Monoclinic Ca2PtSi from first principles

The starting structure is a calculated one from the Alexandria database (agm003628830).

The geometry is from PBEsol (420 eV cutoff) under symmetry constraints. Values from the hybrid HSE06, the machine-learned potential PET-OMAD-S and r2SCAN follow a separate relaxation.

Computing times, on virtual CPUs of a shared AMD EPYC server
Method | k-points | One run
PBEsol | 7×9×5 | 77 s on 1 CPU
r2SCAN | 7×9×5 | 61 s on 1 CPU
HSE06 | 6×7×4 | 58 s on 4 CPUs
PET-OMAD-S | n/a | under 1 s on 1 CPU
One run is the wall time to compute the 8-atom cell from scratch, at fixed geometry with those k-points, plus any analysis of its bands, orbitals and charges, which differs between methods.

PBEsol: This metal's shear constants change too much with the k-mesh or smearing to give. HSE06 tends to make a metal's bands too wide and its moments too large, so a GGA is often nearer to measurement. The density of states is a broadened average over interpolated bands, and can be 20% or more from the value at the Fermi level itself.

The crystal is monoclinic (P21/m). Its primitive cell in POSCAR format:
Ca2PtSi
1.0
5.4557 0 0.0022
0 4.2964 0
-1.7984 0 8.1356
Si Ca Pt
2 4 2
Direct
0.6701 0.75 0.2733
0.3299 0.25 0.7267
0.2112 0.75 0.4264
0.7888 0.25 0.5736
0.7254 0.75 0.9266
0.2746 0.25 0.0734
0.1779 0.75 0.7733
0.8221 0.25 0.2267

Property | PBEsol | HSE06 | PET-OMAD-S | r2SCAN
Formation energy (eV/atom) | −0.771 | −0.818 | −0.792 | −0.859
Volume per atom (Å³) | 23.84 | 24.71 | 23.68 | 24.49
Bulk modulus (GPa) | 49 | n/a | 57 | 56
Density of states within 0.4 eV of E_F (states/eV per atom) | 0.55 | 0.36 | n/a | 0.46

It has no band gap in PBEsol. It has none in HSE06 either.

At 0 K, PBEsol finds no imaginary vibration at the zone centre.